Relaxed structures: CaGa2SiN4

Hydrostatic pressure was applied to CaGa2SiN4. The atoms and the lattice relaxed at each pressure.

CaGa2SiN4 (I-42m), relaxed in r2SCAN+D3(BJ) (our DFT code):
{"group": "I-42m", "cell": {"a": 4.915, "c": 7.635}, "sites": [["Ca", "2a", 0, 0, 0], ["Ga", "4d", 0, 0.5, 0.25], ["N", "8i", 0.2029, 0.2029, 0.6326], ["Si", "2b", 0, 0, 0.5]]}

CaGa2SiN4 (I-42m), relaxed in r2SCAN-L (VASP):
{"group": "I-42m", "cell": {"a": 4.931, "c": 7.733}, "sites": [["Ca", "2a", 0, 0, 0], ["Ga", "4d", 0, 0.5, 0.25], ["N", "8i", 0.2027, 0.2027, 0.6314], ["Si", "2b", 0, 0, 0.5]]}

CaGa2SiN4 (I-42m), at 3 GPa, relaxed in r2SCAN (our DFT code):
{"group": "I-42m", "cell": {"a": 4.918, "c": 7.57}, "sites": [["Ca", "2a", 0, 0, 0], ["Ga", "4d", 0, 0.5, 0.25], ["N", "8i", 0.2029, 0.2029, 0.6329], ["Si", "2b", 0, 0, 0.5]]}

CaGa2SiN4 (I-42m), at 3 GPa, relaxed in PBEsol (our DFT code):
{"group": "I-42m", "cell": {"a": 4.923, "c": 7.513}, "sites": [["Ca", "2a", 0, 0, 0], ["Ga", "4d", 0, 0.5, 0.25], ["N", "8i", 0.2041, 0.2041, 0.6329], ["Si", "2b", 0, 0, 0.5]]}

CaGa2SiN4 (I-42m), at 3 GPa, relaxed in r2SCAN+D3(BJ) (our DFT code):
{"group": "I-42m", "cell": {"a": 4.922, "c": 7.456}, "sites": [["Ca", "2a", 0, 0, 0], ["Ga", "4d", 0, 0.5, 0.25], ["N", "8i", 0.2029, 0.2029, 0.6336], ["Si", "2b", 0, 0, 0.5]]}

CaGa2SiN4 (I-42m), at 3 GPa, relaxed in r2SCAN-L (VASP):
{"group": "I-42m", "cell": {"a": 4.936, "c": 7.543}, "sites": [["Ca", "2a", 0, 0, 0], ["Ga", "4d", 0, 0.5, 0.25], ["N", "8i", 0.2027, 0.2027, 0.6325], ["Si", "2b", 0, 0, 0.5]]}

CaGa2SiN4 (I-42m), at 6 GPa, relaxed in r2SCAN (our DFT code):
{"group": "I-42m", "cell": {"a": 4.925, "c": 7.395}, "sites": [["Ca", "2a", 0, 0, 0], ["Ga", "4d", 0, 0.5, 0.25], ["N", "8i", 0.2029, 0.2029, 0.6339], ["Si", "2b", 0, 0, 0.5]]}

CaGa2SiN4 (I-42m), at 6 GPa, relaxed in PBEsol (our DFT code):
{"group": "I-42m", "cell": {"a": 4.937, "c": 7.306}, "sites": [["Ca", "2a", 0, 0, 0], ["Ga", "4d", 0, 0.5, 0.25], ["N", "8i", 0.2041, 0.2041, 0.6341], ["Si", "2b", 0, 0, 0.5]]}

CaGa2SiN4 (I-42m), at 6 GPa, relaxed in r2SCAN+D3(BJ) (our DFT code):
{"group": "I-42m", "cell": {"a": 4.931, "c": 7.279}, "sites": [["Ca", "2a", 0, 0, 0], ["Ga", "4d", 0, 0.5, 0.25], ["N", "8i", 0.2029, 0.2029, 0.6347], ["Si", "2b", 0, 0, 0.5]]}

CaGa2SiN4 (I-42m), at 6 GPa, relaxed in r2SCAN-L (VASP):
{"group": "I-42m", "cell": {"a": 4.945, "c": 7.363}, "sites": [["Ca", "2a", 0, 0, 0], ["Ga", "4d", 0, 0.5, 0.25], ["N", "8i", 0.2026, 0.2026, 0.6336], ["Si", "2b", 0, 0, 0.5]]}

CaGa2SiN4 (I-42m), at 12 GPa, relaxed in r2SCAN (our DFT code):
{"group": "I-42m", "cell": {"a": 4.941, "c": 7.072}, "sites": [["Ca", "2a", 0, 0, 0], ["Ga", "4d", 0, 0.5, 0.25], ["N", "8i", 0.2029, 0.2029, 0.6361], ["Si", "2b", 0, 0, 0.5]]}

CaGa2SiN4 (I-42m), at 12 GPa, relaxed in PBEsol (our DFT code):
{"group": "I-42m", "cell": {"a": 4.959, "c": 6.945}, "sites": [["Ca", "2a", 0, 0, 0], ["Ga", "4d", 0, 0.5, 0.25], ["N", "8i", 0.204, 0.204, 0.6366], ["Si", "2b", 0, 0, 0.5]]}

CaGa2SiN4 (I-42m), at 12 GPa, relaxed in r2SCAN+D3(BJ) (our DFT code):
{"group": "I-42m", "cell": {"a": 4.945, "c": 6.97}, "sites": [["Ca", "2a", 0, 0, 0], ["Ga", "4d", 0, 0.5, 0.25], ["N", "8i", 0.2029, 0.2029, 0.6368], ["Si", "2b", 0, 0, 0.5]]}

CaGa2SiN4 (I-42m), at 12 GPa, relaxed in r2SCAN-L (VASP):
{"group": "I-42m", "cell": {"a": 4.959, "c": 7.046}, "sites": [["Ca", "2a", 0, 0, 0], ["Ga", "4d", 0, 0.5, 0.25], ["N", "8i", 0.2026, 0.2026, 0.6358], ["Si", "2b", 0, 0, 0.5]]}
